Crystal record: DyYNi4Si4 (P4/mmm)

The starting structure is that of CeLaCu4Si4 (P4/mmm), with La replaced by Dy, Cu replaced by Ni, and Ce replaced by Y.

Method
VASP relaxed the atoms and the lattice in PBE, with PBE PAW potentials (Si, Ni_pv, Y_sv, Dy_3), a 520 eV cutoff, Gaussian smearing of 0.1 eV and 7×7×3 k-points along the computed cell's own vectors. The spins are collinear and spin–orbit coupling is left out, so no moment has an orbital part. An atom's moment is the part within a sphere round it, so the atoms' moments needn't add up to the cell's.

Computing times, on virtual CPUs of a shared Intel Xeon server
Method | k-points | Work | Runs | Total CPU time
PBE (VASP) | 7×7×3 | 1 cell of 10 atoms, relaxed | 5 | 1.9 h
A total includes any relaxation, mostly from another method's geometry, and further runs for band edges, spin states, other properties or references, whose cells and meshes can differ.

The 4f electrons of Dy are frozen in the core, as in Dy³⁺, so no computed moment includes theirs. By Hund's rules the free ion has 10 μB, from spin and orbit together, and a crystal's field can lower that. The PBE formation energy is against the pure elements, each relaxed by the same method, and has no fitted corrections. In a test on known compounds, such values lay typically 0.05 eV per atom from measured enthalpies, and over 0.18 in one case of ten. It doesn't show whether the crystal is stable against other compounds.

Structure
The crystal is tetragonal (P4/mmm). Its 10-atom cell in extended XYZ format, in Å:
10
Lattice="3.9492 0 0 0 3.9492 0 0 0 9.5727" pbc="T T T"
Si 1.975 1.975 1.21
Si 0 0 5.992
Si 0 0 3.581
Si 1.975 1.975 8.363
Ni 0 1.975 2.396
Ni 1.975 0 7.177
Ni 1.975 0 2.396
Ni 0 1.975 7.177
Y 0 0 0
Dy 1.975 1.975 4.786

Spin moments in μB, without the 4f electrons of Dy, in the same order of atoms:
PBE: 0.00 0.00 0.00 0.00 0.00 0.00 0.00 0.00 0.00 0.00

Results
Net spin moment of the 10-atom cell, without the 4f electrons of Dy: PBE gives 0.00 μB
Formation energy: PBE gives −0.859 eV/atom
Volume: PBE gives 14.93 Å³ per atom

In PBE the state given has no atom with a moment of 0.1 μB or more, and no gap or one of under 0.1 eV. Its spins started with sizes of 1.5 μB on Ni. The crystal was first relaxed from a start with parallel spins, and two other patterns of signs were then tried at that geometry. Both ended with much the same moments as the first. An order that wasn't tried may lie lower. The relaxation kept the symmetry of the atoms and their starting spins. Any distortions of under 0.02 Å were then averaged out.